Relaxed structures: VS

In VS, every V atom was replaced by Cr or Fe. Each began in the structure of VS, and the atoms and the lattice relaxed within its symmetry.

VS (P63/mmc), unstable to distortion according to a learned potential, relaxed in LDA (VASP):
{"group": "P6_3/mmc", "cell": {"a": 3.105, "c": 6.024}, "sites": [["S", "2c", "1/3", "2/3", 0.25], ["V", "2a", 0, 0, 0]]}

VS (P63/mmc), unstable to distortion according to a learned potential, relaxed in vdW-DF2 (VASP):
{"group": "P6_3/mmc", "cell": {"a": 3.311, "c": 6.198}, "sites": [["S", "2c", "1/3", "2/3", 0.25], ["V", "2a", 0, 0, 0]]}

VS (P63/mmc), unstable to distortion according to a learned potential, relaxed in r2SCAN+rVV10 (VASP):
{"group": "P6_3/mmc", "cell": {"a": 3.168, "c": 6.068}, "sites": [["S", "2c", "1/3", "2/3", 0.25], ["V", "2a", 0, 0, 0]]}

VS (P63/mmc), unstable to distortion according to a learned potential, relaxed in HSE06 (our DFT code):
{"group": "P6_3/mmc", "cell": {"a": 3.136, "c": 6.043}, "sites": [["S", "2c", "1/3", "2/3", 0.25], ["V", "2a", 0, 0, 0]]}

VS (P63/mmc), unstable to distortion according to a learned potential, relaxed in HSEsol (our DFT code):
{"group": "P6_3/mmc", "cell": {"a": 3.099, "c": 6.007}, "sites": [["S", "2c", "1/3", "2/3", 0.25], ["V", "2a", 0, 0, 0]]}

CrS (P63/mmc), spin-polarized, not the ground state, relaxed in r2SCAN (our DFT code):
{"group": "P6_3/mmc", "cell": {"a": 3.574, "c": 6.025}, "sites": [["Cr", "2a", 0, 0, 0], ["S", "2c", "1/3", "2/3", 0.25]]}

CrS (P63/mmc), spin-polarized, not the ground state, relaxed in LDA (VASP) (doubtful):
{"group": "P6_3/mmc", "cell": {"a": 3.109, "c": 5.735}, "sites": [["Cr", "2a", 0, 0, 0], ["S", "2c", "1/3", "2/3", 0.25]]}

CrS (P63/mmc), spin-polarized, not the ground state, relaxed in vdW-DF2 (VASP):
{"group": "P6_3/mmc", "cell": {"a": 3.618, "c": 5.969}, "sites": [["Cr", "2a", 0, 0, 0], ["S", "2c", "1/3", "2/3", 0.25]]}

CrS (P63/mmc), spin-polarized, not the ground state, relaxed in r2SCAN+rVV10 (VASP):
{"group": "P6_3/mmc", "cell": {"a": 3.562, "c": 6.008}, "sites": [["Cr", "2a", 0, 0, 0], ["S", "2c", "1/3", "2/3", 0.25]]}

CrS (P63/mmc), spin-polarized, not the ground state, relaxed in HSE06 (our DFT code):
{"group": "P6_3/mmc", "cell": {"a": 3.571, "c": 6.048}, "sites": [["Cr", "2a", 0, 0, 0], ["S", "2c", "1/3", "2/3", 0.25]]}

CrS (P63/mmc), spin-polarized, not the ground state, relaxed in HSEsol (our DFT code):
{"group": "P6_3/mmc", "cell": {"a": 3.535, "c": 5.986}, "sites": [["Cr", "2a", 0, 0, 0], ["S", "2c", "1/3", "2/3", 0.25]]}

FeS (P63/mmc), unstable to distortion according to a learned potential, relaxed in LDA (VASP):
{"group": "P6_3/mmc", "cell": {"a": 3.268, "c": 4.978}, "sites": [["Fe", "2a", 0, 0, 0], ["S", "2c", "1/3", "2/3", 0.25]]}

FeS (P63/mmc), unstable to distortion according to a learned potential, relaxed in vdW-DF2 (VASP):
{"group": "P6_3/mmc", "cell": {"a": 3.463, "c": 5.272}, "sites": [["Fe", "2a", 0, 0, 0], ["S", "2c", "1/3", "2/3", 0.25]]}

FeS (P63/mmc), unstable to distortion according to a learned potential, relaxed in r2SCAN+rVV10 (VASP) (doubtful: a missing or small moment may come from starting with too little spin, or none):
{"group": "P6_3/mmc", "cell": {"a": 3.325, "c": 5.075}, "sites": [["Fe", "2a", 0, 0, 0], ["S", "2c", "1/3", "2/3", 0.25]]}

FeS (P63/mmc), held on the lattice of VS, spin-polarized, relaxed in r2SCAN (our DFT code):
{"group": "P6_3/mmc", "cell": {"a": 3.176, "c": 6.061}, "sites": [["Fe", "2a", 0, 0, 0], ["S", "2c", "1/3", "2/3", 0.25]]}

FeS (P63/mmc), held on the lattice of VS, spin-polarized, relaxed in PBEsol (our DFT code):
{"group": "P6_3/mmc", "cell": {"a": 3.12, "c": 6.056}, "sites": [["Fe", "2a", 0, 0, 0], ["S", "2c", "1/3", "2/3", 0.25]]}

FeS (P63/mmc), held on the lattice of VS, spin-polarized, relaxed in LDA (VASP):
{"group": "P6_3/mmc", "cell": {"a": 3.105, "c": 6.024}, "sites": [["Fe", "2a", 0, 0, 0], ["S", "2c", "1/3", "2/3", 0.25]]}

FeS (P63/mmc), held on the lattice of VS, spin-polarized, relaxed in vdW-DF2 (VASP):
{"group": "P6_3/mmc", "cell": {"a": 3.311, "c": 6.198}, "sites": [["Fe", "2a", 0, 0, 0], ["S", "2c", "1/3", "2/3", 0.25]]}

FeS (P63/mmc), held on the lattice of VS, spin-polarized, relaxed in r2SCAN+rVV10 (VASP):
{"group": "P6_3/mmc", "cell": {"a": 3.168, "c": 6.068}, "sites": [["Fe", "2a", 0, 0, 0], ["S", "2c", "1/3", "2/3", 0.25]]}
